Relaxed structures: TaMoS3Se

One point defect at a time was put into TaMoS3Se: S vacancy (site 2 of 3); S vacancy (site 3 of 3). The perfect cell has 24 atoms. Its lattice was held, and the atoms relaxed.

TaMoS3Se (P3m1), relaxed in PBE+D3(BJ) (VASP):
{"group": "P3m1", "cell": {"a": 3.257, "c": 12.148}, "sites": [["Mo", "1b", "1/3", "2/3", 0.7427], ["S", "1b", "1/3", "2/3", 0.1219], ["S", "1b", "1/3", "2/3", 0.3823], ["S", "1c", "2/3", "1/3", 0.6186], ["Se", "1c", "2/3", "1/3", 0.8823], ["Ta", "1c", "2/3", "1/3", 0.2522]]}

A neutral S vacancy (site 2 of 3) in TaMoS3Se (P3m1), 24-atom cell, relaxed in PBE+D3(BJ) (VASP):
{"group": "P3m1", "cell": {"a": 6.514, "c": 12.148}, "sites": [["Mo", "1c", "2/3", "1/3", 0.2565], ["Mo", "3d", 0.1655, 0.331, 0.2586], ["S", "1c", "2/3", "1/3", 0.6166], ["S", "1c", "2/3", "1/3", 0.8778], ["S", "3d", 0.1666, 0.3333, 0.8774], ["S", "3d", 0.1668, 0.3337, 0.6171], ["S", "3d", 0.5013, 0.0026, 0.3809], ["Se", "1a", 0, 0, 0.1215], ["Se", "3d", 0.0064, 0.5032, 0.1183], ["Ta", "1a", 0, 0, 0.7469], ["Ta", "3d", 0.5003, 0.0006, 0.7473]]}

A neutral S vacancy (site 3 of 3) in TaMoS3Se (P3m1), 24-atom cell, relaxed in PBE+D3(BJ) (VASP):
{"group": "P3m1", "cell": {"a": 6.514, "c": 12.148}, "sites": [["Mo", "1a", 0, 0, 0.2576], ["Mo", "3d", 0.0001, 0.5001, 0.2575], ["S", "1a", 0, 0, 0.6452], ["S", "1b", "1/3", "2/3", 0.3817], ["S", "3d", 0.0048, 0.5024, 0.8786], ["S", "3d", 0.3327, 0.1664, 0.382], ["S", "3d", 0.5001, 0.0001, 0.6111], ["Se", "1b", "1/3", "2/3", 0.118], ["Se", "3d", 0.3329, 0.1664, 0.1179], ["Ta", "1b", "1/3", "2/3", 0.7442], ["Ta", "3d", 0.3632, 0.1816, 0.7444]]}
